Computed properties of Sb2Te2Se3 (C2/m)

This crystal was derived from Sb2Te5 (C2/m) by replacing 60% of the Te by Se in an ordered pattern.

How was it computed?
The geometry is from rev-vdW-DF2 (VASP, 370 eV cutoff) under symmetry constraints. Values from the hybrid HSE06+D3(BJ) (VASP) follow a separate relaxation.

Computing times, on virtual CPUs of a shared Intel Xeon server
Method | k-points | One run
rev-vdW-DF2 (VASP) | 7×7×4 | 1.7 min on 1 CPU
r2SCAN+D3(BJ) (VASP) | 7×7×4 | 2.2 min on 2 CPUs
SCAN+rVV10 (VASP) | 7×7×4 | 3 min on 2 CPUs
B1WC (VASP) | 4×4×2 | 2.6 min on 4 CPUs
HSE06+D3(BJ) (VASP) | 4×4×2 | 2.5 min on 12 CPUs
G0W0@r2SCAN (VASP) | 4×4×2 | 16 min on 16 CPUs
evGW@r2SCAN (VASP) | 3×3×2 | 21 min on 16 CPUs
One run is the wall time to compute the 7-atom cell from scratch, at fixed geometry with those k-points, plus any analysis of its bands, orbitals and charges, which differs between methods. Semilocal runs correct the energies, forces and stresses of HSE06+D3(BJ) (VASP) for a coarse k-mesh, and a single run's time leaves them out.

The cell's proportions changed by 28% as it relaxed. A machine-learned potential finds that this structure, once disturbed, distorts and gains at least 8 meV per atom. Relaxed with rev-vdW-DF2 (Quantum ESPRESSO) in place of rev-vdW-DF2 (VASP), this cell has proportions that differ by 4%, so its geometry is uncertain. Spin-orbit coupling is left out of the properties listed below, though the crystal holds Sb and Te. HSE06+D3(BJ) (VASP): In tests on layered crystals, this functional made a layer's own lattice about 1% too small, and put the layers about 3% too close. The HSE06+D3(BJ) k-mesh is coarse, which can put its gap about 0.1 eV off.

Where are the atoms?
data_Sb2Te2Se3
_symmetry_space_group_name_H-M 'C2/m'
_symmetry_Int_Tables_number 12
_cell_length_a 13.186
_cell_length_b 3.985
_cell_length_c 8.506
_cell_angle_alpha 90
_cell_angle_beta 104.49
_cell_angle_gamma 90
loop_
_atom_site_label
_atom_site_fract_x
_atom_site_fract_y
_atom_site_fract_z
Sb1 0.6369 0 0.3098
Se1 0 0 0
Se2 0.1292 0 0.5195
Te1 0.407 0 0.1656

What does the calculation predict?
Band gap (eV): rev-vdW-DF2 gives 0.15, HSE06+D3(BJ) gives 0.51
Formation energy (eV/atom): rev-vdW-DF2 gives −0.047, HSE06+D3(BJ) gives −0.024
Volume per atom (Å³): rev-vdW-DF2 gives 30.91, HSE06+D3(BJ) gives 27.99
Bulk modulus (GPa): rev-vdW-DF2 gives 16

In Quantum ESPRESSO, rev-vdW-DF2 gives a band gap of 0.31 eV and a volume per atom of 32.03 Å³.

What is known of its stability?
At 0 K, rev-vdW-DF2 finds no imaginary vibration at the zone centre, though the machine-learned potential SevenNet-l3i5+D3(BJ) finds it unstable, with imaginary vibration in a supercell of 28 atoms (down to 62i cm⁻¹).